Orthorhombic EuZrS3 from first principles

The starting structure is Materials Project mp-1189927.

Method
VASP relaxed the atoms and the lattice in PBE+U, with PBE PAW potentials (S, Zr_sv, Eu), a 520 eV cutoff, Gaussian smearing of 0.05 eV, U = 6 eV on Eu f and 3×3×4 k-points along the computed cell's own vectors. The spins are collinear and spin–orbit coupling is left out, so no moment has an orbital part. An atom's moment is the part within a sphere round it, so the atoms' moments needn't add up to the cell's. In a test, a search of spin orders like the one below ended with antiparallel spins for three in four known antiferromagnets, and with parallel ones for seven in eight ferromagnets.

Computing times, on virtual CPUs of a shared Intel Xeon server
Method | k-points | Work | Runs | Total CPU time
PBE+U (VASP) | 3×3×4 | 1 cell of 20 atoms, relaxed | 5 | 12 h
A total includes any relaxation, mostly from another method's geometry, and further runs for band edges, spin states, other properties or references, whose cells and meshes can differ.

The PBE+U formation energy is against the pure elements, each relaxed by the same method. It includes the fitted corrections of Wang et al. (2021) that the Materials Project uses: −0.503 eV for each S. In a test on known compounds, such values lay typically 0.05 eV per atom from measured enthalpies, and over 0.18 in one case of ten. It doesn't show whether the crystal is stable against other compounds.

Results
Property | Method and value
Net spin moment of the 20-atom cell | PBE+U gives 28.00 μB
Formation energy | PBE+U gives −2.092 eV/atom
Volume | PBE+U gives 23.55 Å³ per atom

In PBE+U the state given has parallel spins, and a gap at the computed k-points. Its spins started with sizes of 7 μB on Eu. The crystal was first relaxed from a start with parallel spins, and two other patterns of signs were then tried at that geometry. The first state is the one given. The nearest other had antiparallel spins that cancel, and lay within 1 meV per atom of Eu of it, above or below. So small a difference leaves the true order open. The relaxation kept the symmetry of the atoms and their starting spins. Any distortions of under 0.02 Å were then averaged out.

Structure
The crystal is orthorhombic, Pnma (No. 62), with a = 7.168 Å, b = 9.777 Å, c = 6.720 Å. These and the sites are of the conventional cell, and the computed one has 20 atoms.

Element | Site | Position | Spin moment in PBE+U (μB)
S | 4c | 0.0216, 3/4, 0.3965 | −0.02
S | 8d | 0.3047, 0.0529, 0.3103 | −0.02
Zr | 4b | 0, 0, 1/2 | 0.02
Eu | 4c | 0.0851, 1/4, 0.0282 | 6.71